Magnetic moments of Ag2InCrF7 (Imma)

The starting structure is that of Ag2NiInF7 (Imma), with Ni replaced by Cr.

Method
VASP relaxed the atoms and the lattice in PBE+U, with PBE PAW potentials (F, Cr_pv, Ag, In_d), a 520 eV cutoff, Gaussian smearing of 0.05 eV, U = 3.7 eV on Cr d and 4×4×4 k-points along the computed cell's own vectors. r2SCAN was run once at that geometry, with no U, from the same starting spins. Its potential for Cr has the 3p shell in the core. The spins are collinear and spin–orbit coupling is left out, so no moment has an orbital part. An atom's moment is the part within a sphere round it, so the atoms' moments needn't add up to the cell's. In a test, such moments on V to Ni lay typically 0.2 to 0.4 μB from measured ordered moments. In a test, a search of spin orders like the one below ended with antiparallel spins for three in four known antiferromagnets, and with parallel ones for seven in eight ferromagnets.

Computing times, on virtual CPUs of a shared server
Method | k-points | Work | Runs | Total CPU time
PBE+U (VASP) | 4×4×4 | 1 cell of 22 atoms, relaxed | 4 | 6.3 h
r2SCAN (VASP) | 4×4×4 | 1 cell of 22 atoms, fixed geometry | 1 | 4.2 h
A total includes any relaxation, mostly from another method's geometry, and further runs for band edges, spin states, other properties or references, whose cells and meshes can differ.

In a metal, r2SCAN tends to overstate moments. The PBE+U formation energy is against the pure elements, each relaxed by the same method but with no U on Cr. It includes the fitted corrections of Wang et al. (2021) that the Materials Project uses: −0.462 eV for each F and −1.999 eV for each Cr. In a test on known compounds, such values lay typically 0.05 eV per atom from measured enthalpies, and over 0.18 in one case of ten. It doesn't show whether the crystal is stable against other compounds.

Results
Property | Method and value
Net spin moment of the 22-atom cell | PBE+U gives 7.84 μB, r2SCAN gives 7.55 μB
Formation energy | PBE+U gives −2.245 eV/atom
Volume | PBE+U gives 15.65 Å³ per atom

In PBE+U the state given has parallel spins, and no gap or one of under 0.1 eV. Its spins started with sizes of 4 μB on Cr. The crystal was first relaxed from a start with parallel spins, and one other pattern of signs was then tried at that geometry. The first state is the one given. The other had antiparallel spins that cancel, and lay 10 meV per atom of Cr above it. So small a difference leaves the true order open. The relaxation kept the symmetry of the atoms and their starting spins. Any distortions of under 0.02 Å were then averaged out.

Structure
The crystal is orthorhombic, Imma (No. 74), with a = 7.611 Å, b = 11.165 Å, c = 8.104 Å. These and the sites are of the conventional cell, and the computed one has 22 atoms.

Element | Site | Position | Spin moment in PBE+U (μB) | Spin moment in r2SCAN (μB)
F | 8h | 0, 0.0955, 0.7314 | 0.00 | 0.00
F | 16j | 0.2939, 0.1173, 0.0644 | 0.00 | 0.01
F | 4e | 0, 1/4, 0.1779 | 0.00 | 0.00
Cr | 4c | 1/4, 1/4, 1/4 | 3.66 | 3.56
Ag | 4a | 0, 0, 0 | 0.01 | 0.00
Ag | 4d | 1/4, 1/4, 3/4 | 0.01 | 0.00
In | 4b | 0, 0, 1/2 | 0.03 | 0.03